Relaxed structures: Cd5Zn3S7Te

In Cd5Zn3S7Te, every Zn atom was replaced by Mg or Hg. Each began in the structure of Cd5Zn3S7Te, and the atoms and the lattice relaxed within its symmetry.

Cd5Zn3S7Te (Cm), relaxed in PBEsol (VASP):
{"group": "Cm", "cell": {"a": 14.119, "b": 8.076, "c": 6.607, "beta": 90.41}, "sites": [["Cd", "2a", 0.3325, 0.5, 0.4542], ["Cd", "4b", 0.0865, 0.2469, 0.5089], ["Cd", "4b", 0.4219, 0.2267, 0.0074], ["S", "2a", 0.1609, 0.5, 0.3549], ["S", "2a", 0.1754, 0, 0.3638], ["S", "2a", 0.3197, 0, 0.8577], ["S", "4b", 0.0915, 0.2469, 0.8927], ["S", "4b", 0.4156, 0.229, 0.3884], ["Te", "2a", 0.3264, 0.5, 0.8739], ["Zn", "2a", 0.1554, 0.5, 0.0053], ["Zn", "2a", 0.169, 0, 0.0074], ["Zn", "2a", 0.3295, 0, 0.5039]]}

Cd5Mg3S7Te (Cm), relaxed in PBEsol (VASP):
{"group": "Cm", "cell": {"a": 14.342, "b": 8.291, "c": 6.719, "beta": 90.21}, "sites": [["Cd", "2a", 0.1661, 0, 0.5437], ["Cd", "4b", 0.0779, 0.2671, 0.9947], ["Cd", "4b", 0.4149, 0.2527, 0.4937], ["Mg", "2a", 0.1675, 0.5, 0.4956], ["Mg", "2a", 0.3323, 0.5, 0.9933], ["Mg", "2a", 0.3492, 0, 0.9916], ["S", "2a", 0.1723, 0.5, 0.1297], ["S", "2a", 0.3294, 0.5, 0.6251], ["S", "2a", 0.3384, 0, 0.6305], ["S", "4b", 0.0822, 0.262, 0.6185], ["S", "4b", 0.412, 0.2538, 0.1157], ["Te", "2a", 0.1709, 0, 0.1293]]}

Cd5Mg3S7Te (Cm), relaxed in r2SCAN (VASP):
{"group": "Cm", "cell": {"a": 14.447, "b": 8.338, "c": 6.755, "beta": 90.27}, "sites": [["Cd", "2a", 0.3338, 0.5, 0.4559], ["Cd", "4b", 0.0851, 0.2473, 0.5065], ["Cd", "4b", 0.4221, 0.2317, 0.0053], ["Mg", "2a", 0.1521, 0.5, 0.0079], ["Mg", "2a", 0.1676, 0, 0.0061], ["Mg", "2a", 0.3318, 0, 0.504], ["S", "2a", 0.1615, 0.5, 0.3671], ["S", "2a", 0.1713, 0, 0.3729], ["S", "2a", 0.3262, 0, 0.8682], ["S", "4b", 0.0887, 0.2469, 0.8864], ["S", "4b", 0.4173, 0.2363, 0.3829], ["Te", "2a", 0.3294, 0.5, 0.8716]]}

Cd5Hg3S7Te (Cm), relaxed in PBEsol (VASP):
{"group": "Cm", "cell": {"a": 14.513, "b": 8.402, "c": 6.852, "beta": 90.04}, "sites": [["Cd", "2a", 0.1672, 0, 0.4576], ["Cd", "4b", 0.0779, 0.2684, 0.0087], ["Cd", "4b", 0.4165, 0.2504, 0.5045], ["Hg", "2a", 0.1676, 0.5, 0.5071], ["Hg", "2a", 0.3359, 0.5, 0.0096], ["Hg", "2a", 0.3402, 0, 0.0054], ["S", "2a", 0.1691, 0.5, 0.8798], ["S", "2a", 0.3347, 0.5, 0.3831], ["S", "2a", 0.3378, 0, 0.3784], ["S", "4b", 0.0812, 0.2551, 0.3762], ["S", "4b", 0.4165, 0.2517, 0.8755], ["Te", "2a", 0.1633, 0, 0.8652]]}

Cd5Hg3S7Te (Cm), relaxed in r2SCAN (VASP):
{"group": "Cm", "cell": {"a": 14.642, "b": 8.477, "c": 6.912, "beta": 90.02}, "sites": [["Cd", "2a", 0.1674, 0, 0.4573], ["Cd", "4b", 0.0779, 0.2684, 0.0085], ["Cd", "4b", 0.4165, 0.2503, 0.5046], ["Hg", "2a", 0.1674, 0.5, 0.5075], ["Hg", "2a", 0.3361, 0.5, 0.0098], ["Hg", "2a", 0.3395, 0, 0.0053], ["S", "2a", 0.1691, 0.5, 0.8801], ["S", "2a", 0.3347, 0.5, 0.3833], ["S", "2a", 0.3379, 0, 0.3787], ["S", "4b", 0.0811, 0.2549, 0.3759], ["S", "4b", 0.4167, 0.2515, 0.8754], ["Te", "2a", 0.1633, 0, 0.8652]]}
